Relaxed structures: Cu2HgPbSe2Te2

A uniaxial stress strained Cu2HgPbSe2Te2 along [001]. Positive strain is tensile. Indices refer to the conventional cell of the ordered crystal (C2). The atoms and the rest of the lattice relaxed, so that the only stress is the imposed one.

Cu2HgPbSe2Te2 (C2), -1% uniaxial strain along [001], relaxed in r2SCAN (VASP):
{"group": "C2", "cell": {"a": 13.606, "b": 6.124, "c": 6.036, "beta": 116.19}, "sites": [["Cu", "4c", 0.2498, 0.4985, 0.7234], ["Hg", "2a", 0, 0.4953, 0], ["Pb", "2b", 0, 0.0288, 0.5], ["Se", "4c", 0.1453, 0.2574, 0.3855], ["Te", "4c", 0.148, 0.7486, 0.8983]]}

Cu2HgPbSe2Te2 (C2), -1% uniaxial strain along [001], relaxed in PBEsol (GPAW):
{"group": "C2", "cell": {"a": 13.476, "b": 6.07, "c": 5.987, "beta": 116.16}, "sites": [["Cu", "4c", 0.2497, 0.4986, 0.7242], ["Hg", "2a", 0, 0.4946, 0], ["Pb", "2b", 0, 0.0279, 0.5], ["Se", "4c", 0.1458, 0.2584, 0.3851], ["Te", "4c", 0.1488, 0.7483, 0.9001]]}

Cu2HgPbSe2Te2 (C2), -2% uniaxial strain along [001], relaxed in r2SCAN (VASP):
{"group": "C2", "cell": {"a": 13.624, "b": 6.149, "c": 5.975, "beta": 115.87}, "sites": [["Cu", "4c", 0.2498, 0.4984, 0.7232], ["Hg", "2a", 0, 0.4955, 0], ["Pb", "2b", 0, 0.0288, 0.5], ["Se", "4c", 0.1453, 0.2573, 0.3851], ["Te", "4c", 0.1478, 0.7487, 0.8983]]}

Cu2HgPbSe2Te2 (C2), -2% uniaxial strain along [001], relaxed in PBEsol (GPAW):
{"group": "C2", "cell": {"a": 13.494, "b": 6.096, "c": 5.927, "beta": 115.84}, "sites": [["Cu", "4c", 0.2496, 0.4985, 0.7238], ["Hg", "2a", 0, 0.4947, 0], ["Pb", "2b", 0, 0.0279, 0.5], ["Se", "4c", 0.1458, 0.2583, 0.3846], ["Te", "4c", 0.1486, 0.7484, 0.9]]}

Cu2HgPbSe2Te2 (C2), -3% uniaxial strain along [001], relaxed in r2SCAN (VASP):
{"group": "C2", "cell": {"a": 13.644, "b": 6.174, "c": 5.914, "beta": 115.56}, "sites": [["Cu", "4c", 0.2494, 0.4982, 0.7225], ["Hg", "2a", 0, 0.496, 0], ["Pb", "2b", 0, 0.029, 0.5], ["Se", "4c", 0.1452, 0.2569, 0.3841], ["Te", "4c", 0.1477, 0.749, 0.8983]]}

Cu2HgPbSe2Te2 (C2), -3% uniaxial strain along [001], relaxed in PBEsol (GPAW):
{"group": "C2", "cell": {"a": 13.514, "b": 6.122, "c": 5.866, "beta": 115.53}, "sites": [["Cu", "4c", 0.2492, 0.4983, 0.7231], ["Hg", "2a", 0, 0.4951, 0], ["Pb", "2b", 0, 0.0282, 0.5], ["Se", "4c", 0.1457, 0.2579, 0.3837], ["Te", "4c", 0.1485, 0.7487, 0.9]]}

Cu2HgPbSe2Te2 (C2), -3% uniaxial strain along [001], other dimensions held, relaxed in r2SCAN (VASP):
{"group": "C2", "cell": {"a": 13.508, "b": 6.099, "c": 5.914, "beta": 115.82}, "sites": [["Cu", "4c", 0.2495, 0.4979, 0.7227], ["Hg", "2a", 0, 0.4958, 0], ["Pb", "2b", 0, 0.0293, 0.5], ["Se", "4c", 0.1453, 0.2572, 0.3842], ["Te", "4c", 0.148, 0.749, 0.8981]]}

Cu2HgPbSe2Te2 (C2), -3% uniaxial strain along [001], other dimensions held, relaxed in PBEsol (GPAW):
{"group": "C2", "cell": {"a": 13.38, "b": 6.044, "c": 5.866, "beta": 115.79}, "sites": [["Cu", "4c", 0.2494, 0.4969, 0.7232], ["Hg", "2a", 0, 0.4963, 0], ["Pb", "2b", 0, 0.0294, 0.5], ["Se", "4c", 0.1457, 0.258, 0.3828], ["Te", "4c", 0.1487, 0.7488, 0.8988]]}
